Relaxed structures: Cu2HgSiS3Se

In Cu2HgSiS3Se, every Cu atom was replaced by Li or Au. Each began in the structure of Cu2HgSiS3Se, and the atoms and the lattice relaxed within its symmetry.

Cu2HgSiS3Se (Cm), relaxed in PBEsol (VASP):
{"group": "Cm", "cell": {"a": 7.78, "b": 7.759, "c": 6.455, "beta": 126.4}, "sites": [["Cu", "4b", 0.4983, 0.2648, 0.9996], ["Hg", "2a", 0.007, 0.5, 0.5137], ["S", "2a", 0.1015, 0, 0.2558], ["S", "4b", 0.1418, 0.2185, 0.7791], ["Se", "2a", 0.1533, 0.5, 0.2387], ["Si", "2a", 0.0197, 0, 0.5219]]}

Cu2HgSiS3Se (Cm), relaxed in LDA (GPAW):
{"group": "Cm", "cell": {"a": 7.698, "b": 7.675, "c": 6.403, "beta": 126.29}, "sites": [["Cu", "4b", 0.4987, 0.2642, 0.9997], ["Hg", "2a", 0.0069, 0.5, 0.5154], ["S", "2a", 0.1018, 0, 0.2539], ["S", "4b", 0.1424, 0.2196, 0.7798], ["Se", "2a", 0.1518, 0.5, 0.2385], ["Si", "2a", 0.0191, 0, 0.5208]]}

Cu2HgSiS3Se (Cm), relaxed in TM (VASP):
{"group": "Cm", "cell": {"a": 7.86, "b": 7.82, "c": 6.446, "beta": 127.45}, "sites": [["Cu", "4b", 0.0117, 0.2308, 0.0014], ["Hg", "2a", 0.4696, 0, 0.4807], ["S", "2a", 0.387, 0.5, 0.731], ["S", "4b", 0.3669, 0.2847, 0.2219], ["Se", "2a", 0.3452, 0, 0.7738], ["Si", "2a", 0.4791, 0.5, 0.4804]]}

Li2HgSiS3Se (Cm), relaxed in LDA (SIESTA):
{"group": "Cm", "cell": {"a": 7.773, "b": 7.668, "c": 6.624, "beta": 125.39}, "sites": [["Hg", "2a", 0.49, 0, 0.4835], ["Li", "4b", 0.0014, 0.2361, 0.9988], ["S", "2a", 0.3885, 0.5, 0.7271], ["S", "4b", 0.3666, 0.2822, 0.2353], ["Se", "2a", 0.3412, 0, 0.7514], ["Si", "2a", 0.4826, 0.5, 0.4824]]}

Au2HgSiS3Se (Cm), relaxed in LDA (GPAW):
{"group": "Cm", "cell": {"a": 8.137, "b": 7.798, "c": 6.654, "beta": 126.14}, "sites": [["Au", "4b", 0.0505, 0.2031, 0.9974], ["Hg", "2a", 0.4151, 0, 0.469], ["S", "2a", 0.3325, 0.5, 0.6777], ["S", "4b", 0.3966, 0.2812, 0.2524], ["Se", "2a", 0.322, 0, 0.7747], ["Si", "2a", 0.4745, 0.5, 0.4916]]}

Au2HgSiS3Se (Cm), relaxed in TM (VASP):
{"group": "Cm", "cell": {"a": 8.672, "b": 7.683, "c": 6.907, "beta": 128.46}, "sites": [["Au", "4b", 0.0789, 0.196, 0.973], ["Hg", "2a", 0.3675, 0, 0.4683], ["S", "2a", 0.3278, 0.5, 0.6677], ["S", "4b", 0.4062, 0.2768, 0.2734], ["Se", "2a", 0.3058, 0, 0.7851], ["Si", "2a", 0.467, 0.5, 0.4986]]}
